Relaxed structures from a DFT study of interstitial H in HfZrO4 (Cmmm)

They can include metastable forms and reference structures, such as a clean host or a free molecule. Learned potentials proposed many of the starting structures, and made any amorphous part.

A periodic cell (HHf12O48Zr12, charge +1), relaxed in r2SCAN:
73
Lattice="6.855 -6.8707 0 -6.855 -6.8707 0 0 0 -9.7154" pbc="T T T"
O -1.315 -10.281 -9.689
O 1.366 -10.325 -9.709
O 4.772 -6.898 -9.694
O -4.803 -6.842 -9.701
O -0.269 -12.376 -8.097
H -1.26 -12.244 -8.1
Zr 0.079 -10.127 -8.096
O -3.437 -8.989 -8.097
O 3.409 -9.002 -8.096
O 0.012 -8.128 -8.096
Zr -3.434 -6.878 -8.097
Zr 3.361 -6.92 -8.097
O 0.007 -5.528 -8.097
O -3.408 -4.768 -8.097
O 3.546 -4.786 -8.097
Zr 0.033 -3.436 -8.097
O 0.04 -1.312 -8.097
Hf -3.396 -10.309 -6.476
O -1.314 -10.278 -6.503
O 1.366 -10.327 -6.484
O -2.089 -6.865 -6.477
O 2.066 -6.857 -6.465
O 4.771 -6.898 -6.499
O -4.804 -6.842 -6.492
Hf -0.017 -6.817 -6.454
Hf -3.397 -3.457 -6.471
O -1.321 -3.427 -6.479
O 1.369 -3.45 -6.473
Hf -0.008 -0.109 -6.411
O -0.012 -12.435 -4.879
Zr 0.005 -10.317 -4.864
O -3.416 -8.984 -4.863
O 3.437 -8.988 -4.865
O 0.002 -8.198 -4.88
Zr -3.431 -6.872 -4.854
Zr 3.434 -6.874 -4.858
O -3.413 -4.764 -4.853
O 3.456 -4.761 -4.859
O -0.007 -5.554 -4.832
Zr 0.015 -3.468 -4.849
O -0.006 -1.339 -4.827
Hf -0.004 -13.698 -3.239
Hf -3.413 -10.307 -3.239
O -1.329 -10.312 -3.239
O 1.349 -10.315 -3.238
O -4.782 -6.866 -3.239
O -2.086 -6.887 -3.239
Hf 0.004 -6.927 -3.238
O 2.083 -6.885 -3.239
O 4.777 -6.868 -3.239
Hf -3.42 -3.427 -3.239
O -1.333 -3.443 -3.239
O 1.362 -3.443 -3.239
O -0.005 -1.339 -1.651
O -0.012 -12.436 -1.599
Zr 0.004 -10.317 -1.612
O -3.415 -8.984 -1.614
O 3.438 -8.988 -1.613
O 0.001 -8.198 -1.598
Zr -3.431 -6.873 -1.624
Zr 3.435 -6.874 -1.62
O -0.006 -5.555 -1.646
O -3.413 -4.764 -1.625
O 3.455 -4.761 -1.619
Zr 0.015 -3.469 -1.63
Hf -0.007 -0.11 -0.068
Hf -3.397 -10.309 -0.003
O -2.089 -6.865 -0.001
O 2.066 -6.857 -0.013
Hf -0.017 -6.818 -0.024
Hf -3.397 -3.456 -0.007
O -1.321 -3.426 0.001
O 1.369 -3.449 -0.006

A periodic cell (HHf12O48Zr12, charge -1), relaxed in r2SCAN:
73
Lattice="6.855 -6.8707 0 -6.855 -6.8707 0 0 0 -9.7154" pbc="T T T"
O -1.353 -3.533 -9.714
Hf 0.008 -0.2 -9.714
Zr 0.089 -3.333 -8.161
O 0.024 -12.414 -8.149
Zr 0.034 -10.303 -8.104
O -3.49 -9.008 -8.131
O 3.469 -8.996 -8.094
O 0.015 -8.161 -8.11
Zr -3.422 -6.887 -8.098
Zr 3.453 -6.888 -8.088
O -0.036 -5.514 -8.072
O -3.446 -4.775 -8.094
O 3.538 -4.783 -8.057
O -0.15 -1.282 -7.881
Hf -0.012 -13.615 -6.462
Hf -3.407 -10.307 -6.476
O -1.322 -10.258 -6.483
O 1.376 -10.288 -6.477
O -2.091 -6.896 -6.481
O 2.078 -6.872 -6.497
O -4.773 -6.846 -6.476
Hf -0.004 -6.815 -6.495
Hf -3.373 -3.445 -6.48
O -1.315 -3.443 -6.493
O 1.375 -3.417 -6.487
O 4.754 -6.811 -6.439
O -0.024 -12.314 -4.856
Zr 0.033 -10.21 -4.857
O -3.402 -8.979 -4.857
O 3.448 -8.987 -4.857
O 0.007 -8.143 -4.858
Zr -3.441 -6.875 -4.857
Zr 3.402 -6.867 -4.857
O 0.013 -5.51 -4.857
O -3.392 -4.764 -4.857
O 3.414 -4.745 -4.857
Zr -0.002 -3.362 -4.859
O 0.017 -1.256 -4.858
Hf -0.01 -13.616 -3.252
O 4.754 -6.814 -3.276
Hf -3.408 -10.306 -3.238
O -1.323 -10.256 -3.232
O 1.376 -10.288 -3.237
O -2.091 -6.897 -3.233
O 2.078 -6.873 -3.217
O -4.773 -6.847 -3.238
Hf -0.004 -6.816 -3.22
Hf -3.374 -3.446 -3.235
O -1.315 -3.443 -3.223
O 1.374 -3.417 -3.229
O -0.147 -1.282 -1.832
O 3.54 -4.783 -1.659
O 0.022 -12.415 -1.566
Zr 0.032 -10.304 -1.611
O -3.49 -9.008 -1.584
O 3.47 -8.996 -1.621
O 0.014 -8.162 -1.604
Zr -3.42 -6.886 -1.616
Zr 3.454 -6.887 -1.626
O -0.037 -5.514 -1.643
O -3.445 -4.775 -1.621
Zr 0.088 -3.335 -1.553
O -1.315 -10.29 0.001
O 1.375 -10.27 0
O -4.783 -6.927 0.001
O -2.083 -6.863 0.001
O 2.108 -6.854 0.001
O 4.787 -6.93 0.001
Hf 0.024 -6.795 0
O 1.466 -3.897 -0.001
Hf -3.398 -3.459 0
Hf 3.465 -3.522 0.001
H 0.464 -2.088 -0.001

A periodic cell (HHf12O48Zr12, charge -3), relaxed in r2SCAN:
73
Lattice="6.855 -6.8707 0 -6.855 -6.8707 0 0 0 -9.7154" pbc="T T T"
O 1.355 -3.446 -9.704
O -2.028 -6.814 -9.606
O 2.096 -6.73 -9.549
Zr 0.044 -10.164 -8.248
O 0.011 -12.405 -8.096
O -3.399 -9.006 -8.127
O 3.437 -9.002 -8.141
Zr -3.429 -6.894 -8.123
Zr 3.508 -6.889 -8.088
O 0.02 -5.527 -8.076
Zr 0.012 -3.47 -8.1
O 0.014 -1.305 -8.112
O -3.381 -4.778 -8.045
O 3.449 -4.769 -8.042
O -0.011 -8.157 -7.933
Hf 0.024 -13.706 -6.513
Hf -3.376 -10.282 -6.478
O -1.333 -10.275 -6.48
Hf 3.407 -10.279 -6.483
O 1.369 -10.247 -6.499
O -4.779 -6.888 -6.513
O -2.092 -6.863 -6.457
O 2.121 -6.886 -6.456
O 4.821 -6.873 -6.462
Hf 0.016 -6.759 -6.472
O -1.339 -3.407 -6.469
O 1.368 -3.403 -6.471
O 0.059 -12.397 -4.852
Zr 0.005 -10.265 -4.886
Zr -3.497 -6.871 -4.865
O 3.472 -4.762 -4.888
O -3.532 -4.737 -4.893
Zr 0.015 -3.375 -4.853
O -3.429 -8.984 -4.835
O 3.492 -8.992 -4.84
O 0 -8.167 -4.841
Zr 3.495 -6.887 -4.836
O 0.011 -5.487 -4.83
O 0.016 -1.287 -4.848
O 2.085 -6.788 -3.358
O -2.1 -6.61 -3.422
O -1.35 -10.321 -3.278
Hf 0.02 -13.683 -3.18
O 1.37 -10.165 -3.221
O -4.726 -6.913 -3.182
O 4.763 -6.882 -3.186
Hf -0.009 -6.844 -3.24
Hf -3.427 -3.507 -3.233
Hf 3.467 -3.511 -3.238
O -1.331 -3.431 -3.238
O 1.36 -3.427 -3.25
O -0.927 -8.062 -1.819
Zr -3.127 -7.008 -1.652
O 0.021 -12.372 -1.631
O -3.462 -9.055 -1.614
O 3.49 -9.048 -1.599
Zr 3.211 -6.992 -1.592
O 0.07 -5.563 -1.617
O -3.326 -4.827 -1.648
O 3.353 -4.824 -1.638
Zr 0.032 -3.464 -1.618
O 0.018 -1.319 -1.61
Zr 0.019 -9.991 -1.539
H 1.242 -8.045 -1.485
Hf 0.06 -7.171 -0.09
O -4.698 -6.882 -0.055
Hf 0.04 -13.659 -0.039
O 1.461 -10.566 -0.02
O -1.406 -10.48 -0.027
O 4.762 -6.877 -0.034
Hf -3.387 -3.565 -0.007
O -1.308 -3.47 -0.004
Hf 3.431 -3.544 -0.001

A periodic cell (HHf12O48Zr12, charge -3, atomic moments summing to 1.5 μB), relaxed in r2SCAN:
73
Lattice="6.855 -6.8707 0 -6.855 -6.8707 0 0 0 -9.7154" pbc="T T T"
O 1.436 -10.465 -9.704
O -1.406 -10.414 -9.697
O -1.316 -3.451 -9.713
Hf 3.422 -3.528 -9.711
O 1.348 -3.447 -9.709
O -2.031 -6.785 -9.596
O 2.094 -6.682 -9.542
Zr 0.02 -10.255 -8.17
O 0.025 -12.416 -8.084
O -3.428 -8.998 -8.121
O 3.448 -8.996 -8.135
Zr -3.439 -6.885 -8.127
Zr 3.506 -6.881 -8.099
O 0.014 -5.547 -8.099
O -3.403 -4.766 -8.053
Zr 0.01 -3.477 -8.103
O 0.024 -1.315 -8.116
O 0.036 -8.192 -8.046
O 3.461 -4.756 -8.041
Hf -3.389 -10.279 -6.473
O -1.335 -10.282 -6.467
O 1.365 -10.264 -6.479
Hf 3.413 -10.272 -6.483
Hf -6.834 -6.88 -6.495
O -4.781 -6.878 -6.507
O -2.079 -6.893 -6.477
O 2.118 -6.9 -6.463
O 4.826 -6.872 -6.468
Hf 0.022 -6.829 -6.503
O -1.339 -3.412 -6.478
O 1.366 -3.412 -6.478
O 0.054 -12.406 -4.859
Zr 0.012 -10.283 -4.852
O -0.001 -8.18 -4.852
Zr -3.487 -6.871 -4.871
O 0.021 -5.511 -4.873
O 3.463 -4.759 -4.884
O -3.502 -4.742 -4.902
Zr 0.013 -3.41 -4.859
O -3.433 -8.984 -4.832
O 3.489 -8.992 -4.84
Zr 3.503 -6.884 -4.832
O 0.027 -1.299 -4.841
O 2.067 -6.805 -3.377
O -2.088 -6.623 -3.429
O -1.353 -10.314 -3.268
O -1.329 -3.438 -3.253
O 1.359 -3.433 -3.254
Hf 0.023 -13.669 -3.186
O 1.377 -10.198 -3.231
O -4.719 -6.9 -3.189
Hf 0.007 -6.854 -3.243
O 4.778 -6.867 -3.194
Hf -3.426 -3.505 -3.235
Hf 3.459 -3.507 -3.235
O -0.922 -8.041 -1.774
Zr -3.113 -6.996 -1.65
O 0.033 -12.354 -1.622
O -3.465 -9.045 -1.613
O 3.514 -9.05 -1.614
Zr 3.213 -6.98 -1.597
O 0.007 -5.516 -1.625
O -3.337 -4.821 -1.637
O 3.364 -4.811 -1.633
Zr 0.018 -3.431 -1.624
O 0.018 -1.302 -1.616
Zr 0.002 -10.013 -1.546
H 1.228 -8.206 -1.388
Hf 0.078 -7.044 -0.124
O -4.701 -6.883 -0.064
Hf 0.037 -13.671 -0.04
O 4.784 -6.872 -0.028
Hf -3.401 -3.534 -0.01

A periodic cell (HHf12O48Zr12, charge -2, atomic moments summing to 0.8 μB), relaxed in r2SCAN:
73
Lattice="6.855 -6.8707 0 -6.855 -6.8707 0 0 0 -9.7154" pbc="T T T"
O 1.357 -10.269 -9.714
O -4.762 -6.872 -9.709
O 2.118 -6.869 -9.714
Hf 3.427 -3.501 -9.713
Hf -3.41 -3.444 -9.712
H 0.661 -2.03 -9.703
Hf 0.036 -0.228 -9.71
Zr 0.096 -3.336 -8.213
O 0.023 -12.42 -8.14
Zr 0.013 -10.308 -8.105
O -3.46 -8.99 -8.12
O 3.444 -8.984 -8.087
O 0.01 -8.163 -8.111
Zr -3.406 -6.878 -8.101
Zr 3.471 -6.88 -8.091
O -0.047 -5.525 -8.071
O -3.446 -4.766 -8.091
O 3.55 -4.779 -8.054
O -0.195 -1.277 -7.89
Hf -0.015 -13.635 -6.465
O -1.323 -10.258 -6.476
O 1.369 -10.295 -6.482
O -4.775 -6.857 -6.484
O -2.09 -6.883 -6.468
O 2.079 -6.858 -6.502
Hf -0.003 -6.814 -6.496
Hf -3.366 -3.442 -6.479
O -1.34 -3.446 -6.464
Hf 3.427 -3.437 -6.475
O 4.748 -6.808 -6.428
O 1.395 -3.414 -6.446
O -0.017 -12.327 -4.856
Zr 0.035 -10.221 -4.858
O -3.391 -8.972 -4.857
O 3.425 -8.976 -4.856
O 0.018 -8.15 -4.863
Zr -3.446 -6.878 -4.859
Zr 3.39 -6.862 -4.855
O 0.012 -5.524 -4.855
O -3.42 -4.766 -4.856
O 3.434 -4.748 -4.854
Zr -0.005 -3.366 -4.864
O 0.012 -1.254 -4.855
O 4.75 -6.816 -3.282
O 1.389 -3.412 -3.252
Hf -0.015 -13.635 -3.246
O -1.322 -10.251 -3.238
O 1.367 -10.295 -3.233
O -4.775 -6.853 -3.234
O -2.095 -6.895 -3.241
O 2.076 -6.86 -3.212
Hf -0.007 -6.822 -3.223
Hf -3.366 -3.441 -3.233
O -1.337 -3.446 -3.236
Hf 3.427 -3.436 -3.237
O -0.165 -1.28 -1.818
O -0.06 -5.535 -1.654
O 3.567 -4.78 -1.664
O 0.024 -12.422 -1.571
Zr 0.015 -10.31 -1.608
O -3.484 -8.994 -1.587
O 3.439 -8.984 -1.628
O 0.014 -8.168 -1.602
Zr -3.415 -6.873 -1.615
Zr 3.467 -6.878 -1.621
O -3.458 -4.77 -1.623
Zr 0.089 -3.346 -1.503
O -1.327 -10.303 0
O -2.074 -6.861 -0.003
O 4.793 -6.932 -0.001
Hf 0.038 -6.782 -0.002
O 1.505 -4.023 -0.039
O -1.407 -3.505 -0.028

A periodic cell (HHf12O48Zr12, atomic moments summing to 0.7 μB), relaxed in r2SCAN:
73
Lattice="6.855 -6.8707 0 -6.855 -6.8707 0 0 0 -9.7154" pbc="T T T"
O -4.735 -6.771 -9.714
O 0.014 -12.434 -8.108
Zr 0.001 -10.336 -8.095
O -3.437 -8.971 -8.107
O 3.433 -8.976 -8.089
O 0.009 -8.206 -8.09
Zr -3.395 -6.852 -8.092
Zr 3.457 -6.865 -8.097
O -0.011 -5.556 -8.102
O -3.401 -4.741 -8.094
O 3.441 -4.749 -8.096
Zr -0.053 -3.462 -8.073
O -0.087 -1.343 -8.013
Hf 0.002 -13.723 -6.473
Hf -3.433 -10.293 -6.481
O -1.351 -10.304 -6.478
O 1.343 -10.311 -6.477
Hf 3.417 -10.297 -6.471
O -4.766 -6.862 -6.489
O -2.073 -6.863 -6.463
Hf 0.012 -6.873 -6.476
O 2.086 -6.866 -6.49
O 4.771 -6.835 -6.459
O -1.352 -3.465 -6.451
O 1.342 -3.44 -6.495
O 0 -12.402 -4.857
Zr -0.009 -10.301 -4.857
O -3.438 -8.975 -4.857
O 3.428 -8.972 -4.857
O 0.009 -8.194 -4.857
Zr -3.44 -6.861 -4.857
Zr 3.415 -6.853 -4.857
O 0.031 -5.551 -4.857
O -3.45 -4.751 -4.857
O 3.404 -4.739 -4.857
Zr 0.027 -3.426 -4.857
O 0.016 -1.322 -4.858
O -2.073 -6.863 -3.251
O 4.771 -6.835 -3.255
O -1.352 -3.464 -3.264
Hf 0.002 -13.723 -3.241
Hf -3.433 -10.293 -3.233
O -1.351 -10.304 -3.236
O 1.343 -10.311 -3.237
Hf 3.418 -10.297 -3.244
O -4.767 -6.863 -3.225
Hf 0.011 -6.873 -3.239
O 2.086 -6.866 -3.225
O 1.342 -3.44 -3.22
O -0.087 -1.344 -1.701
O 0.015 -12.434 -1.607
Zr 0.002 -10.337 -1.62
O -3.438 -8.97 -1.607
O 3.433 -8.976 -1.625
O 0.009 -8.206 -1.625
Zr -3.396 -6.852 -1.622
Zr 3.457 -6.865 -1.617
O -0.011 -5.556 -1.613
O -3.402 -4.741 -1.621
O 3.441 -4.749 -1.619
Zr -0.052 -3.462 -1.642
Hf -3.404 -10.31 0
O -1.34 -10.308 0
O 1.348 -10.298 0.001
Hf 3.416 -10.295 0.001
O -2.059 -6.882 0
Hf 0.024 -6.908 0
O 2.098 -6.861 0.001
O 4.789 -6.89 0
O 1.346 -3.459 0.001
O -1.351 -3.421 0
H 1.183 -1.767 -0.001
Hf 0.038 -0.083 0.001

A periodic cell (HHf12O48Zr12, charge +1), relaxed in r2SCAN:
73
Lattice="6.855 -6.8707 0 -6.855 -6.8707 0 0 0 -9.7154" pbc="T T T"
O 0.024 -12.394 -8.12
Zr 0.014 -10.267 -8.101
O -3.398 -8.973 -8.123
O 3.429 -8.983 -8.104
O -0.022 -8.16 -8.104
Zr 3.374 -6.878 -8.088
O 0.012 -5.52 -8.106
O -3.469 -4.779 -8.127
O 3.4 -4.76 -8.099
Zr -0.005 -3.396 -8.104
O -0.054 -1.289 -8.122
Zr -3.317 -6.87 -8.045
Hf 0 -13.722 -6.496
Hf -3.432 -10.295 -6.486
O -1.349 -10.299 -6.494
O 1.344 -10.284 -6.484
Hf 3.42 -10.305 -6.482
O -4.766 -6.878 -6.517
O -2.075 -6.857 -6.456
O 2.082 -6.87 -6.465
Hf 0.023 -6.844 -6.474
O 4.772 -6.847 -6.506
O -1.353 -3.43 -6.492
O 1.342 -3.396 -6.49
O 0.013 -12.406 -4.867
Zr -0.017 -10.29 -4.868
O -3.429 -8.97 -4.868
O 3.437 -8.98 -4.87
O 0 -8.173 -4.87
Zr -3.497 -6.868 -4.871
Zr 3.476 -6.855 -4.868
O 0.011 -5.521 -4.868
O -3.444 -4.759 -4.867
O 3.424 -4.747 -4.866
Zr -0.004 -3.41 -4.869
O -0.001 -1.295 -4.869
O 1.344 -10.282 -3.252
Hf 3.42 -10.299 -3.256
O -2.072 -6.856 -3.287
O 2.083 -6.87 -3.271
Hf 0.024 -6.846 -3.264
Hf 0.002 -13.724 -3.242
Hf -3.433 -10.291 -3.248
O -1.35 -10.296 -3.242
O -4.763 -6.877 -3.219
O 4.773 -6.85 -3.231
O -1.353 -3.426 -3.245
O 1.341 -3.395 -3.246
Zr -3.307 -6.862 -1.698
O 0.021 -12.395 -1.617
Zr 0.013 -10.267 -1.635
O -3.404 -8.97 -1.61
O 3.429 -8.982 -1.632
O -0.023 -8.16 -1.633
Zr 3.376 -6.877 -1.648
O 0.009 -5.52 -1.633
O -3.466 -4.777 -1.613
O 3.401 -4.759 -1.637
Zr -0.008 -3.398 -1.634
O -0.05 -1.287 -1.611
O -1.335 -10.323 -0.011
O 1.349 -10.264 -0.011
Hf 3.428 -10.3 -0.011
H -4.938 -8.118 -0.049
O -4.828 -7.139 -0.016
O 2.06 -6.871 -0.012
O -2.089 -6.824 -0.01
Hf 0.001 -6.832 -0.011
O 4.709 -6.831 -0.01
Hf 6.694 -6.798 -0.009
Hf 3.464 -3.482 -0.009
O -1.348 -3.445 -0.01
O 1.367 -3.293 -0.012

A periodic cell (HHf12O48Zr12, charge -1), relaxed in r2SCAN:
73
Lattice="6.855 -6.8707 0 -6.855 -6.8707 0 0 0 -9.7154" pbc="T T T"
Hf -0.027 -13.595 -9.704
O -4.786 -6.833 -9.708
O 4.743 -6.82 -9.69
O -0.031 -12.3 -8.095
Zr 0.003 -10.197 -8.099
O -3.429 -8.98 -8.098
O 3.422 -8.984 -8.098
O -0.014 -8.134 -8.098
Zr -3.449 -6.874 -8.099
Zr 3.398 -6.868 -8.098
O -0.009 -5.503 -8.099
O -3.417 -4.76 -8.1
O 3.395 -4.75 -8.097
Zr -0.015 -3.348 -8.103
O -0.006 -1.246 -8.099
Hf -0.017 -13.602 -6.495
O -1.349 -10.263 -6.474
O 1.349 -10.278 -6.478
O -2.104 -6.885 -6.473
O 2.065 -6.876 -6.463
O -4.785 -6.839 -6.484
Hf -0.018 -6.805 -6.465
O 4.742 -6.812 -6.508
Hf -3.406 -3.442 -6.477
O -1.344 -3.439 -6.466
O 1.346 -3.418 -6.469
Hf 3.416 -3.437 -6.479
O -0.118 -1.276 -5.087
Zr 0 -10.294 -4.853
O 3.453 -8.995 -4.857
Zr -3.439 -6.883 -4.859
Zr 3.431 -6.883 -4.869
O -0.035 -5.514 -4.881
O -3.488 -4.775 -4.868
O 3.51 -4.781 -4.891
O -0.001 -12.409 -4.798
O -3.489 -9.003 -4.837
O -0.008 -8.159 -4.849
Zr 0.032 -3.332 -4.797
O -1.339 -10.281 -3.241
O 1.343 -10.268 -3.24
O -4.803 -6.95 -3.242
O -2.103 -6.854 -3.238
O 4.774 -6.947 -3.239
Hf -0.003 -6.794 -3.24
O 2.089 -6.849 -3.242
O 1.439 -3.819 -3.24
O -1.403 -3.615 -3.236
Hf -3.435 -3.465 -3.239
Hf 3.44 -3.502 -3.24
H 0.247 -2.11 -3.246
Hf -0.012 -0.187 -3.24
O -0.003 -12.407 -1.683
Zr 0.033 -3.327 -1.692
Zr 0.003 -10.289 -1.628
O -3.492 -9.004 -1.643
O 3.449 -8.995 -1.624
O -0.006 -8.157 -1.634
Zr -3.449 -6.887 -1.62
Zr 3.426 -6.885 -1.614
O -0.036 -5.515 -1.601
O -3.492 -4.778 -1.611
O 3.511 -4.781 -1.59
O -0.091 -1.276 -1.394
O -1.35 -10.262 -0.006
O 1.348 -10.278 -0.003
O -2.106 -6.888 -0.011
O 2.064 -6.872 -0.017
Hf -0.019 -6.803 -0.019
Hf -3.407 -3.443 -0.005
O -1.346 -3.434 -0.017
O 1.348 -3.422 -0.013
Hf 3.415 -3.439 -0.002

A periodic cell (HHf12O48Zr12, charge -1), relaxed in r2SCAN:
73
Lattice="6.855 -6.8707 0 -6.855 -6.8707 0 0 0 -9.7154" pbc="T T T"
O 1.333 -10.341 -9.698
Hf -3.433 -3.568 -9.701
O -1.341 -3.468 -9.7
O -0.021 -12.41 -8.098
Zr -0.01 -10.294 -8.097
O 3.427 -9.053 -8.097
O -3.43 -9.033 -8.098
O -0.002 -8.182 -8.098
Zr -3.426 -6.969 -8.098
Zr 3.425 -6.944 -8.1
O 0.018 -5.537 -8.098
O -3.433 -4.868 -8.098
O 3.426 -4.794 -8.099
Zr 0.001 -3.422 -8.098
O 0.001 -1.312 -8.098
O -1.346 -10.286 -6.466
O 1.333 -10.344 -6.499
O -4.776 -6.898 -6.476
O -2.079 -6.895 -6.476
Hf 0.018 -6.852 -6.477
O 2.081 -6.861 -6.466
O 4.774 -6.867 -6.467
Hf 6.839 -6.854 -6.477
Hf -3.429 -3.569 -6.494
O -1.341 -3.466 -6.493
Hf 3.425 -3.488 -6.463
O 1.34 -3.415 -6.468
O 3.402 -9.017 -5.093
O 0.078 -12.386 -4.88
Zr 0.008 -10.281 -4.863
Zr -3.427 -6.869 -4.852
O -0.075 -5.516 -4.877
O 3.422 -4.777 -4.88
Zr -0.008 -3.411 -4.862
O -3.43 -9.006 -4.849
O 0.041 -8.167 -4.85
Zr 3.433 -6.959 -4.794
O -3.427 -4.757 -4.795
O -0.045 -1.295 -4.846
Hf 0.011 -13.68 -3.239
O -1.333 -10.315 -3.241
O 1.359 -10.207 -3.239
Hf 3.424 -10.109 -3.24
H 3.475 -8.17 -3.242
O -4.768 -6.892 -3.24
O -2.086 -6.895 -3.241
Hf -0.01 -6.816 -3.24
O 2.006 -6.591 -3.241
O 4.857 -6.554 -3.239
Hf 3.427 -3.494 -3.24
O 1.33 -3.444 -3.239
O -1.365 -3.335 -3.241
Zr 3.434 -6.96 -1.689
O -3.427 -4.757 -1.683
O 0.08 -12.385 -1.6
Zr 0.005 -10.281 -1.616
O -3.428 -9.006 -1.632
O 0.04 -8.167 -1.631
Zr -3.426 -6.869 -1.629
O -0.076 -5.515 -1.604
O 3.42 -4.777 -1.601
Zr -0.012 -3.41 -1.617
O -0.046 -1.295 -1.634
O 3.412 -9.017 -1.388
Hf -0.015 -13.724 -0.003
O -1.347 -10.288 -0.014
O -4.776 -6.898 -0.005
O -2.078 -6.896 -0.004
Hf 0.018 -6.854 -0.004
O 2.081 -6.863 -0.015
O 4.775 -6.865 -0.015
Hf 3.424 -3.487 -0.019
O 1.339 -3.413 -0.013

A periodic cell (HHf12O48Zr12, charge -3), relaxed in r2SCAN:
73
Lattice="6.855 -6.8707 0 -6.855 -6.8707 0 0 0 -9.7154" pbc="T T T"
O -4.768 -6.879 -9.693
O -1.335 -3.401 -9.649
O 1.333 -10.041 -9.533
O 0.003 -12.427 -8.132
Zr -0.071 -10.314 -8.094
O -3.358 -8.971 -8.117
O 3.45 -8.933 -8.134
O -0.092 -8.181 -8.07
Zr -3.408 -6.842 -8.092
Zr 3.453 -6.813 -8.113
O 0.072 -5.564 -8.128
O -3.415 -4.737 -8.127
O 3.453 -4.73 -8.122
Zr 0.058 -3.463 -8.139
O 0.039 -1.339 -8.089
Hf -3.409 -10.283 -6.457
O -1.352 -10.327 -6.453
O 1.344 -10.311 -6.509
Hf 3.44 -10.211 -6.49
Hf -6.794 -6.859 -6.495
O -4.752 -6.858 -6.492
Hf -0.013 -6.852 -6.482
O 2.097 -6.852 -6.499
O -2.053 -6.828 -6.474
O 4.805 -6.849 -6.497
O -1.302 -3.458 -6.514
O 1.389 -3.448 -6.508
O -3.413 -4.737 -5.032
O -3.408 -8.981 -4.875
O 3.462 -8.971 -4.894
O 0.058 -8.22 -4.922
Zr 3.448 -6.914 -4.871
O 3.452 -4.75 -4.856
Zr 0.068 -3.462 -4.881
O 0.02 -1.344 -4.926
O 0.032 -12.452 -4.845
Zr 0.002 -10.339 -4.846
O 0.013 -5.573 -4.825
Zr -3.382 -6.748 -4.72
O 1.412 -10.258 -3.373
O -1.312 -3.313 -3.385
O 4.787 -6.892 -3.261
Hf 0.008 -0.117 -3.253
O -1.258 -10.327 -3.197
Hf -3.36 -10.23 -3.214
O -4.834 -7.055 -3.23
O -1.962 -7.145 -3.235
Hf 0.039 -7.007 -3.243
O 2.126 -6.915 -3.25
Hf -3.357 -3.748 -3.167
O 1.355 -3.451 -3.224
H -2.215 -4.777 -1.889
Zr -3.398 -6.536 -1.723
Zr -0.133 -3.555 -1.665
O -0.034 -12.495 -1.642
Zr 0.336 -10.453 -1.6
O 3.512 -9.012 -1.636
O -3.398 -8.945 -1.622
O 0.117 -8.274 -1.606
Zr 3.464 -6.91 -1.635
O 0.086 -5.623 -1.65
O 3.457 -4.763 -1.642
O -0.051 -1.395 -1.612
O -4.373 -4.608 -1.436
O -1.284 -10.358 -0.071
Hf -3.384 -10.248 -0.074
O 1.352 -3.449 -0.065
Hf 3.421 -10.284 -0.005
Hf 0.006 -6.953 -0.017
O 2.108 -6.88 -0.011
O 4.799 -6.874 -0.003
O -2.043 -6.751 -0.028
Hf 0.054 -0.078 -0.018

A periodic cell (HHf12O48Zr12, charge -3), relaxed in r2SCAN:
73
Lattice="6.855 -6.8707 0 -6.855 -6.8707 0 0 0 -9.7154" pbc="T T T"
Hf -3.235 -10.317 -9.662
O 1.413 -10.332 -9.7
Hf 3.433 -10.288 -9.703
Hf -0.072 -7.105 -9.695
O 2.053 -6.919 -9.713
O 4.736 -6.885 -9.714
O -2.108 -6.816 -9.691
O -1.314 -3.399 -9.701
H -0.931 -8.941 -9.647
Zr -0.217 -10.195 -8.251
O 3.436 -8.963 -8.081
O -3.561 -8.901 -8.072
Zr 3.368 -6.861 -8.095
Zr -3.492 -6.847 -8.092
O 0.007 -5.547 -8.126
O 3.344 -4.772 -8.065
O -3.401 -4.729 -8.082
Zr 0.07 -3.421 -8.112
O 0.027 -1.265 -8.126
O 0.026 -12.376 -8.05
O 0.208 -8.147 -7.915
Hf 0.012 -13.687 -6.498
Hf -3.363 -10.267 -6.509
O 1.375 -10.296 -6.456
Hf 3.395 -10.292 -6.477
O -2.063 -6.855 -6.49
Hf 0.024 -6.775 -6.46
O 4.787 -6.845 -6.502
O -1.325 -3.406 -6.493
O -1.368 -10.258 -6.352
O -4.762 -6.812 -6.425
O 2.115 -6.803 -6.414
O 1.355 -3.412 -6.449
Zr 0.074 -10.254 -4.875
O -3.423 -8.948 -4.854
Zr -3.372 -6.865 -4.853
Zr 3.496 -6.828 -4.854
Zr -0.007 -3.37 -4.859
O -0.002 -1.293 -4.881
O -0.002 -12.403 -4.844
O 3.473 -8.951 -4.848
O 0.01 -8.124 -4.843
O 0.016 -5.47 -4.843
O -3.379 -4.742 -4.845
O 3.457 -4.73 -4.849
O -4.734 -6.923 -3.253
O 2.112 -6.808 -3.28
Hf -3.379 -10.291 -3.233
O -1.34 -10.27 -3.239
O 1.398 -10.297 -3.244
Hf 3.434 -10.281 -3.223
Hf -6.828 -6.868 -3.233
O 4.799 -6.85 -3.197
O -2.059 -6.833 -3.212
Hf 0.023 -6.782 -3.231
O -1.319 -3.41 -3.215
O 1.365 -3.359 -3.236
O 0.17 -8.158 -1.769
O 0.2 -12.426 -1.717
O 3.33 -4.755 -1.657
O -3.299 -8.97 -1.571
O 3.44 -8.96 -1.618
Zr -3.452 -6.856 -1.606
Zr 3.374 -6.832 -1.614
O -0.003 -5.555 -1.567
O -3.383 -4.746 -1.617
Zr 0.06 -3.437 -1.577
O -0.005 -1.29 -1.584
Zr -0.015 -10.262 -1.534
O -1.385 -11.088 -0.216
Hf -0.063 -13.582 -0.013
O -4.792 -6.806 -0.011
O 1.405 -3.423 -0.002
